Relaxed structures: CdSnAs2

In CdSnAs2, every Sn atom was replaced by Si, Ge or Pb. Each began in the structure of CdSnAs2, and the atoms and the lattice relaxed within its symmetry.

CdSnAs2 (P-4m2), relaxed in LAK (VASP):
{"group": "P-4m2", "cell": {"a": 4.352, "c": 6.327}, "sites": [["As", "2g", 0, 0.5, 0.2511], ["Cd", "1a", 0, 0, 0], ["Sn", "1c", 0.5, 0.5, 0.5]]}

CdSiAs2 (P-4m2), relaxed in LDA (GPAW):
{"group": "P-4m2", "cell": {"a": 3.933, "c": 5.989}, "sites": [["As", "2g", 0, 0.5, 0.2729], ["Cd", "1a", 0, 0, 0], ["Si", "1c", 0.5, 0.5, 0.5]]}

CdSiAs2 (P-4m2), relaxed in LAK (VASP):
{"group": "P-4m2", "cell": {"a": 4.011, "c": 6.258}, "sites": [["As", "2g", 0, 0.5, 0.2803], ["Cd", "1a", 0, 0, 0], ["Si", "1c", 0.5, 0.5, 0.5]]}

CdGeAs2 (P-4m2), relaxed in LDA (GPAW):
{"group": "P-4m2", "cell": {"a": 4.036, "c": 5.985}, "sites": [["As", "2g", 0, 0.5, 0.263], ["Cd", "1a", 0, 0, 0], ["Ge", "1c", 0.5, 0.5, 0.5]]}

CdGeAs2 (P-4m2), relaxed in LAK (VASP):
{"group": "P-4m2", "cell": {"a": 4.15, "c": 6.252}, "sites": [["As", "2g", 0, 0.5, 0.2688], ["Cd", "1a", 0, 0, 0], ["Ge", "1c", 0.5, 0.5, 0.5]]}

CdPbAs2 (P-4m2), relaxed in LDA (GPAW):
{"group": "P-4m2", "cell": {"a": 4.333, "c": 6.043}, "sites": [["As", "2g", 0, 0.5, 0.2328], ["Cd", "1a", 0, 0, 0], ["Pb", "1c", 0.5, 0.5, 0.5]]}

CdPbAs2 (P-4m2), relaxed in LAK (VASP):
{"group": "P-4m2", "cell": {"a": 4.501, "c": 6.32}, "sites": [["As", "2g", 0, 0.5, 0.2377], ["Cd", "1a", 0, 0, 0], ["Pb", "1c", 0.5, 0.5, 0.5]]}

CdPbAs2 (P-4m2), held on the lattice of CdSnAs2, relaxed in LDA (GPAW):
{"group": "P-4m2", "cell": {"a": 4.226, "c": 6.044}, "sites": [["As", "2g", 0, 0.5, 0.2336], ["Cd", "1a", 0, 0, 0], ["Pb", "1c", 0.5, 0.5, 0.5]]}

CdPbAs2 (P-4m2), held on the lattice of CdSnAs2, relaxed in LAK (VASP):
{"group": "P-4m2", "cell": {"a": 4.354, "c": 6.324}, "sites": [["As", "2g", 0, 0.5, 0.2387], ["Cd", "1a", 0, 0, 0], ["Pb", "1c", 0.5, 0.5, 0.5]]}
